Computed properties of Mo3Cu (Pm-3n)

Mo3Cu was modelled from Mo3Pt (Pm-3n) by replacing Pt by Cu.

How was it computed?
Structure relaxed by r2SCAN in the program VASP. Relaxed separately: the hybrid HSE06 (VASP), PBEsol (Quantum ESPRESSO) and the machine-learned potential MACE-MPA-0.

Computing times, on virtual CPUs of a shared Intel Xeon server
Method | k-points | One run
r2SCAN (VASP) | 7×7×7 | not given
r2SCAN (GPAW) | 7×7×7 | 3.4 min on 8 CPUs
PBEsol (Quantum ESPRESSO) | 7×7×7 | not given
MS2 (GPAW) | 7×7×7 | 85 s on 4 CPUs
HSE06 (VASP) | 6×6×6 | not given
MACE-MPA-0 | n/a | under 1 s on 1 CPU
One run is the wall time to compute the 8-atom cell from scratch, at fixed geometry with those k-points, plus any analysis of its bands, orbitals and charges, which differs between methods. HSE06 (VASP) takes its exact exchange from every second k-point along each axis.

HSE06 tends to make a metal's bands too wide and its moments too large, so a GGA is often nearer to measurement. The density of states is a broadened average over interpolated bands, and can be 20% or more from the value at the Fermi level itself.

Where are the atoms?
The crystal is cubic (Pm-3n). Its primitive cell in POSCAR format:
Mo3Cu
1.0
4.8932 0 0
0 4.8932 0
0 0 4.8932
Mo Cu
6 2
Direct
0.25 0 0.5
0.75 0 0.5
0.5 0.75 0
0.5 0.25 0
0 0.5 0.75
0 0.5 0.25
0 0 0
0.5 0.5 0.5

What does the calculation predict?
Property | r2SCAN | HSE06 | PBEsol | MACE-MPA-0
Formation energy (eV/atom) | 0.161 | 0.261 | 0.129 | 0.109
Volume per atom (Å³) | 14.65 | 14.50 | 14.30 | 15.14
Bulk modulus (GPa) | 252 | n/a | 259 | 290
Density of states within 0.4 eV of E_F (states/eV per atom) | 0.80 | 0.64 | 0.84 | n/a
Shear modulus (GPa) | 103 | n/a | 109 | 97
Debye temperature from elasticity (K) | 438 | n/a | 449 | 430

It has no band gap in r2SCAN, and the states at the Fermi level are mainly Mo d. It has none in HSE06 either.

What is known of its stability?
At 0 K, GAM in the program VASP finds no imaginary vibration at the zone centre. In r2SCAN it is unstable against its elements.